Relaxed structures: NbS2

One point defect at a time was put into NbS2: Nb vacancy; H interstitial; N interstitial. The perfect cell has 24 atoms. Its lattice was held, and the atoms relaxed.

A neutral Nb vacancy in NbS2 (P63/mmc), 24-atom cell, relaxed in PBE+D3(BJ) (VASP):
{"group": "P-6m2", "cell": {"a": 6.604, "c": 11.525}, "sites": [["Nb", "1e", "2/3", "1/3", 0], ["Nb", "3j", 0.1705, 0.341, 0], ["Nb", "3k", 0.1722, 0.3445, 0.5], ["S", "2g", 0, 0, 0.3671], ["S", "2h", "1/3", "2/3", 0.1393], ["S", "6n", 0.0053, 0.5026, 0.3658], ["S", "6n", 0.3317, 0.1658, 0.1345]]}

A neutral H interstitial in NbS2 (P63/mmc), 24-atom cell, relaxed in PBE+D3(BJ) (VASP):
{"group": "P-6m2", "cell": {"a": 6.604, "c": 11.525}, "sites": [["H", "1e", "2/3", "1/3", 0], ["Nb", "1c", "1/3", "2/3", 0], ["Nb", "1d", "1/3", "2/3", 0.5], ["Nb", "3j", 0.3394, 0.1697, 0], ["Nb", "3k", 0.3409, 0.1704, 0.5], ["S", "2g", 0, 0, 0.1338], ["S", "2i", "2/3", "1/3", 0.3615], ["S", "6n", 0.0061, 0.5031, 0.1377], ["S", "6n", 0.1659, 0.3319, 0.3655]]}

A neutral N interstitial in NbS2 (P63/mmc), 24-atom cell, relaxed in PBE+D3(BJ) (VASP):
25
Lattice="6.6039 0 0 -3.302 5.7192 0 0 0 11.5245" pbc="T T T"
S -1.691 4.789 1.178
S -0.115 2.065 1.258
S 1.457 4.786 1.258
S 3.248 1.938 1.435
Nb 6.458 0.085 2.641
Nb 1.56 2.912 2.863
Nb -1.667 3.009 2.974
Nb -0.138 5.658 2.974
N -2.077 5.012 3.779
S -0.014 1.827 4.377
S 1.712 4.818 4.377
S 3.201 1.964 4.457
S -1.2 4.505 5.02
S 1.699 0.899 7.106
S 5.02 0.914 7.092
S 3.373 3.798 7.106
S 0.104 3.753 7.182
Nb 3.377 0.016 8.682
Nb 1.781 2.784 8.693
Nb 4.976 2.787 8.682
Nb -3.25 5.689 8.679
S 0.064 3.776 10.176
S 1.708 0.906 10.25
S 5.015 0.917 10.252
S 3.372 3.787 10.25
